Relaxed structures: PtPdSe2S2

A uniaxial stress strained PtPdSe2S2 along [100]. Positive strain is tensile. Indices refer to the conventional cell of the ordered crystal (P21). The atoms and the rest of the lattice relaxed, so that the only stress is the imposed one.

PtPdSe2S2 (P21), -1.5% uniaxial strain along [100], relaxed in rev-vdW-DF2 (VASP):
{"group": "P2_1", "cell": {"a": 5.544, "b": 7.899, "c": 5.743, "beta": 90.08}, "sites": [["Pd", "2a", 0.2412, 0.9954, 0.0053], ["Pt", "2a", 0.244, 0.4957, 0.4951], ["S", "2a", 0.1377, 0.9119, 0.3844], ["S", "2a", 0.1432, 0.4106, 0.1192], ["Se", "2a", 0.3535, 0.0928, 0.6158], ["Se", "2a", 0.3537, 0.5937, 0.8851]]}

PtPdSe2S2 (P21), +1.5% uniaxial strain along [100], relaxed in rev-vdW-DF2 (VASP):
{"group": "P2_1", "cell": {"a": 5.713, "b": 7.699, "c": 5.737, "beta": 90.1}, "sites": [["Pd", "2a", 0.2407, 0.9952, 0.0033], ["Pt", "2a", 0.2443, 0.4955, 0.4972], ["S", "2a", 0.1315, 0.9144, 0.3825], ["S", "2a", 0.1386, 0.4127, 0.1208], ["Se", "2a", 0.3584, 0.0904, 0.6137], ["Se", "2a", 0.3588, 0.5918, 0.8874]]}

PtPdSe2S2 (P21), +3% uniaxial strain along [100], relaxed in rev-vdW-DF2 (VASP) (doubtful):
{"group": "P2_1", "cell": {"a": 5.736, "b": 7.58, "c": 5.797, "beta": 90.11}, "sites": [["Pd", "2a", 0.0027, 0.0049, 0.2405], ["Pt", "2a", 0.4979, 0.5047, 0.2443], ["S", "2a", 0.1211, 0.5865, 0.1369], ["S", "2a", 0.382, 0.0847, 0.129], ["Se", "2a", 0.1117, 0.9087, 0.6394], ["Se", "2a", 0.3872, 0.4106, 0.6394]]}

PtPdSe2S2 (P21), +3% uniaxial strain along [100], other dimensions held, relaxed in rev-vdW-DF2 (VASP):
{"group": "P2_1", "cell": {"a": 5.741, "b": 7.797, "c": 5.797, "beta": 90.09}, "sites": [["Pd", "2a", 0.0006, 0.0047, 0.2405], ["Pt", "2a", 0.4999, 0.5044, 0.244], ["S", "2a", 0.1236, 0.5841, 0.1365], ["S", "2a", 0.3797, 0.0825, 0.1289], ["Se", "2a", 0.1102, 0.9113, 0.6393], ["Se", "2a", 0.3889, 0.413, 0.6393]]}
